Relaxed structures: WTiSn2Se8

Biaxial strain was applied to WTiSn2Se8 in the (001) plane. Positive strain is tensile. Indices refer to the conventional cell of the ordered crystal (C2/m). The atoms and the rest of the lattice relaxed, so that the only stress is the imposed one.

WTiSn2Se8 (C2/m), -1% biaxial strain in the (001) plane, relaxed in r2SCAN (VASP):
{"group": "C2/m", "cell": {"a": 12.934, "b": 7.746, "c": 7.215, "beta": 122.8}, "sites": [["Se", "4i", 0.2318, 0, 0.2153], ["Se", "4i", 0.2354, 0, 0.7525], ["Se", "8j", 0.0019, 0.2368, 0.7557], ["Sn", "4f", 0.25, 0.25, 0.5], ["Ti", "2c", 0, 0, 0.5], ["W", "2a", 0, 0, 0]]}

WTiSn2Se8 (C2/m), -1% biaxial strain in the (001) plane, relaxed in PBEsol (VASP):
{"group": "C2/m", "cell": {"a": 12.741, "b": 7.75, "c": 6.92, "beta": 121.54}, "sites": [["Se", "4i", 0.2305, 0, 0.2019], ["Se", "4i", 0.2346, 0, 0.7636], ["Se", "8j", 0.0023, 0.2411, 0.7537], ["Sn", "4f", 0.25, 0.25, 0.5], ["Ti", "2c", 0, 0, 0.5], ["W", "2a", 0, 0, 0]]}

WTiSn2Se8 (C2/m), -0.5% biaxial strain in the (001) plane, relaxed in r2SCAN (VASP):
{"group": "C2/m", "cell": {"a": 12.999, "b": 7.785, "c": 7.211, "beta": 122.95}, "sites": [["Se", "4i", 0.231, 0, 0.215], ["Se", "4i", 0.2349, 0, 0.752], ["Se", "8j", 0.0014, 0.2359, 0.7553], ["Sn", "4f", 0.25, 0.25, 0.5], ["Ti", "2c", 0, 0, 0.5], ["W", "2a", 0, 0, 0]]}

WTiSn2Se8 (C2/m), -0.5% biaxial strain in the (001) plane, relaxed in PBEsol (VASP):
{"group": "C2/m", "cell": {"a": 12.805, "b": 7.79, "c": 6.916, "beta": 121.69}, "sites": [["Se", "4i", 0.2297, 0, 0.2018], ["Se", "4i", 0.2341, 0, 0.763], ["Se", "8j", 0.0018, 0.2401, 0.7533], ["Sn", "4f", 0.25, 0.25, 0.5], ["Ti", "2c", 0, 0, 0.5], ["W", "2a", 0, 0, 0]]}

WTiSn2Se8 (C2/m), +0.5% biaxial strain in the (001) plane, relaxed in r2SCAN (VASP):
{"group": "C2/m", "cell": {"a": 13.131, "b": 7.863, "c": 7.197, "beta": 123.21}, "sites": [["Se", "4i", 0.2293, 0, 0.2144], ["Se", "4i", 0.2338, 0, 0.7512], ["Se", "8j", 0.0003, 0.2341, 0.7545], ["Sn", "4f", 0.25, 0.25, 0.5], ["Ti", "2c", 0, 0, 0.5], ["W", "2a", 0, 0, 0]]}

WTiSn2Se8 (C2/m), +0.5% biaxial strain in the (001) plane, relaxed in PBEsol (VASP):
{"group": "C2/m", "cell": {"a": 12.936, "b": 7.868, "c": 6.908, "beta": 122.01}, "sites": [["Se", "4i", 0.228, 0, 0.2015], ["Se", "4i", 0.2331, 0, 0.7618], ["Se", "8j", 0.0007, 0.238, 0.7524], ["Sn", "4f", 0.25, 0.25, 0.5], ["Ti", "2c", 0, 0, 0.5], ["W", "2a", 0, 0, 0]]}

WTiSn2Se8 (C2/m), +1% biaxial strain in the (001) plane, relaxed in r2SCAN (VASP):
{"group": "C2/m", "cell": {"a": 13.13, "b": 7.902, "c": 7.185, "beta": 122.86}, "sites": [["Se", "4i", 0.2284, 0, 0.2431], ["Se", "4i", 0.2332, 0, 0.7154], ["Se", "8j", 0.0004, 0.2333, 0.7546], ["Sn", "4e", 0.25, 0.25, 0], ["Ti", "2c", 0, 0, 0.5], ["W", "2a", 0, 0, 0]]}

WTiSn2Se8 (C2/m), +1% biaxial strain in the (001) plane, relaxed in PBEsol (VASP):
{"group": "C2/m", "cell": {"a": 12.983, "b": 7.907, "c": 6.904, "beta": 122.04}, "sites": [["Se", "4i", 0.2272, 0, 0.2529], ["Se", "4i", 0.2326, 0, 0.7039], ["Se", "8j", 0.0002, 0.237, 0.2484], ["Sn", "4e", 0.25, 0.25, 0], ["Ti", "2c", 0, 0, 0.5], ["W", "2a", 0, 0, 0]]}

WTiSn2Se8 (C2/m), +1% biaxial strain in the (001) plane, other dimensions held, relaxed in r2SCAN (VASP):
{"group": "C2/m", "cell": {"a": 13.169, "b": 7.902, "c": 7.226, "beta": 123.14}, "sites": [["Se", "4i", 0.2286, 0, 0.2424], ["Se", "4i", 0.2331, 0, 0.7167], ["Se", "8j", 0.0002, 0.2326, 0.7547], ["Sn", "4e", 0.25, 0.25, 0], ["Ti", "2c", 0, 0, 0.5], ["W", "2a", 0, 0, 0]]}

WTiSn2Se8 (C2/m), +1% biaxial strain in the (001) plane, other dimensions held, relaxed in PBEsol (VASP):
{"group": "C2/m", "cell": {"a": 13.0, "b": 7.907, "c": 6.931, "beta": 122.11}, "sites": [["Se", "4i", 0.2271, 0, 0.2017], ["Se", "4i", 0.2322, 0, 0.76], ["Se", "8j", 0.0001, 0.2365, 0.752], ["Sn", "4f", 0.25, 0.25, 0.5], ["Ti", "2c", 0, 0, 0.5], ["W", "2a", 0, 0, 0]]}
